Relaxed structures: SnSi3Ge4

Biaxial strain was applied to SnSi3Ge4 in the (11-20) plane. Positive strain is tensile. Indices refer to the conventional cell of the ordered crystal (P3m1). The atoms and the rest of the lattice relaxed, so that the only stress is the imposed one.

SnSi3Ge4 (P3m1), relaxed in PBEsol (VASP):
{"group": "P3m1", "cell": {"a": 4.011, "c": 13.199}, "sites": [["Ge", "1a", 0, 0, 0.588], ["Ge", "1b", "1/3", "2/3", 0.1613], ["Ge", "1b", "1/3", "2/3", 0.3494], ["Ge", "1c", "2/3", "1/3", 0.6505], ["Si", "1a", 0, 0, 0.1036], ["Si", "1a", 0, 0, 0.4067], ["Si", "1c", "2/3", "1/3", 0.8327], ["Sn", "1a", 0, 0, 0.9079]]}

SnSi3Ge4 (P3m1), -1% biaxial strain in the (11-20) plane, relaxed in PBEsol (VASP):
{"group": "Cm", "cell": {"a": 6.878, "b": 4.035, "c": 13.067, "beta": 90.0}, "sites": [["Ge", "2a", 0.1643, 0.5, 0.6501], ["Ge", "2a", 0.3354, 0, 0.161], ["Ge", "2a", 0.3354, 0, 0.3497], ["Ge", "2a", 0.4995, 0.5, 0.5881], ["Si", "2a", 0.0004, 0, 0.1041], ["Si", "2a", 0.0005, 0, 0.4063], ["Si", "2a", 0.1643, 0.5, 0.8329], ["Sn", "2a", 0.0002, 0, 0.9079]]}

SnSi3Ge4 (P3m1), -0.5% biaxial strain in the (11-20) plane, relaxed in PBEsol (VASP):
{"group": "Cm", "cell": {"a": 6.913, "b": 4.023, "c": 13.133, "beta": 90.0}, "sites": [["Ge", "2a", 0.1655, 0.5, 0.6503], ["Ge", "2a", 0.3343, 0, 0.1611], ["Ge", "2a", 0.3343, 0, 0.3495], ["Ge", "2a", 0.4997, 0.5, 0.588], ["Si", "2a", 0.0002, 0, 0.4065], ["Si", "2a", 0.0002, 0, 0.1038], ["Si", "2a", 0.1655, 0.5, 0.8328], ["Sn", "2a", 0.0001, 0, 0.9078]]}

SnSi3Ge4 (P3m1), +0.5% biaxial strain in the (11-20) plane, relaxed in PBEsol (VASP):
{"group": "Cm", "cell": {"a": 6.982, "b": 4.0, "c": 13.265, "beta": 90.0}, "sites": [["Ge", "2a", 0.1675, 0.5, 0.8387], ["Ge", "2a", 0.1675, 0.5, 0.6508], ["Ge", "2a", 0.3324, 0, 0.3493], ["Ge", "2a", 0.4999, 0.5, 0.4121], ["Si", "2a", 0.0001, 0, 0.8966], ["Si", "2a", 0.0001, 0, 0.5931], ["Si", "2a", 0.3323, 0, 0.1674], ["Sn", "2a", 0.0002, 0, 0.0921]]}

SnSi3Ge4 (P3m1), +1% biaxial strain in the (11-20) plane, relaxed in PBEsol (VASP):
{"group": "Cm", "cell": {"a": 7.017, "b": 3.99, "c": 13.331, "beta": 90.0}, "sites": [["Ge", "2a", 0.1682, 0.5, 0.8386], ["Ge", "2a", 0.1682, 0.5, 0.6509], ["Ge", "2a", 0.3315, 0, 0.3491], ["Ge", "2a", 0.4998, 0.5, 0.4122], ["Si", "2a", 0.0002, 0, 0.8968], ["Si", "2a", 0.0002, 0, 0.5929], ["Si", "2a", 0.3314, 0, 0.1675], ["Sn", "2a", 0.0004, 0, 0.092]]}

SnSi3Ge4 (P3m1), +1% biaxial strain in the (11-20) plane, other dimensions held, relaxed in PBEsol (VASP):
{"group": "Cm", "cell": {"a": 7.017, "b": 4.011, "c": 13.331, "beta": 90.0}, "sites": [["Ge", "2a", 0.1677, 0.5, 0.8387], ["Ge", "2a", 0.1677, 0.5, 0.6508], ["Ge", "2a", 0.3322, 0, 0.3491], ["Ge", "2a", 0.4999, 0.5, 0.4121], ["Si", "2a", 0.0001, 0, 0.8968], ["Si", "2a", 0.0002, 0, 0.593], ["Si", "2a", 0.3321, 0, 0.1673], ["Sn", "2a", 0.0002, 0, 0.0922]]}
